Relaxed structures: Sn3S4Se2

One point defect at a time was put into a sheet of Sn3S4Se2: Se-on-S antisite (site 3 of 4); Sn vacancy (next to 3 S and 3 Se). The perfect cell has 27 atoms. Its lattice was held, and the atoms relaxed.

A neutral Se-on-S antisite (site 3 of 4) in a sheet of Sn3S4Se2, 27-atom cell, relaxed in PBEsol (VASP):
27
Lattice="8.376 7.2659 0 -10.4763 3.633 0 0 0 16.1158" pbc="T T F"
Se -5.582 6.46 6.329
S -4.88 2.808 6.509
S -8.409 4.022 6.529
S 1.363 4.04 6.529
S 4.189 6.479 6.509
S 0.681 7.667 6.534
S -1.391 1.616 6.563
S -2.074 5.242 6.55
S -2.777 8.894 6.55
Sn -6.969 2.424 7.977
Sn 2.789 2.421 7.959
Sn -10.474 3.632 8.024
Sn -0.698 3.635 8.024
Sn -4.198 4.827 7.967
Sn 5.573 4.858 7.967
Sn 2.107 6.058 7.977
Sn -1.398 7.266 8.018
Sn 4.865 8.473 7.992
S -6.282 4.449 9.412
S 3.497 4.434 9.412
S 2.789 8.073 9.434
Se 0.735 2.026 9.627
Se -2.831 3.226 9.619
Se 0.032 5.66 9.629
Se -3.538 6.854 9.597
Se 6.247 6.852 9.619
Se -0.668 9.289 9.629

A neutral Sn vacancy (next to 3 S and 3 Se) in a sheet of Sn3S4Se2, 27-atom cell, relaxed in PBEsol (VASP):
26
Lattice="8.376 7.2659 0 -10.4763 3.633 0 0 0 16.1158" pbc="T T F"
S -8.238 4.064 6.407
S -5.008 2.876 6.453
S -5.681 6.368 6.453
S 1.26 4.03 6.605
S 4.173 6.456 6.582
S 0.567 7.626 6.605
S -2.171 5.233 6.672
S -1.452 1.522 6.76
S -2.882 8.946 6.76
Sn -3.674 1.351 7.824
Sn -5.009 8.279 7.824
Sn -7.123 2.483 7.937
Sn -7.791 5.947 7.937
Sn -4.293 4.825 8.04
Sn 2.013 6.04 8.039
Sn -0.784 3.578 8.126
Sn -1.499 7.285 8.126
Se 8.195 7.231 8.508
S 3.478 4.441 9.398
S 2.779 8.068 9.398
S -6.336 4.431 9.455
Se 0.696 1.969 9.74
Se -2.941 3.135 9.684
Se -0.049 5.642 9.722
Se -3.665 6.896 9.684
Se -0.722 9.33 9.74
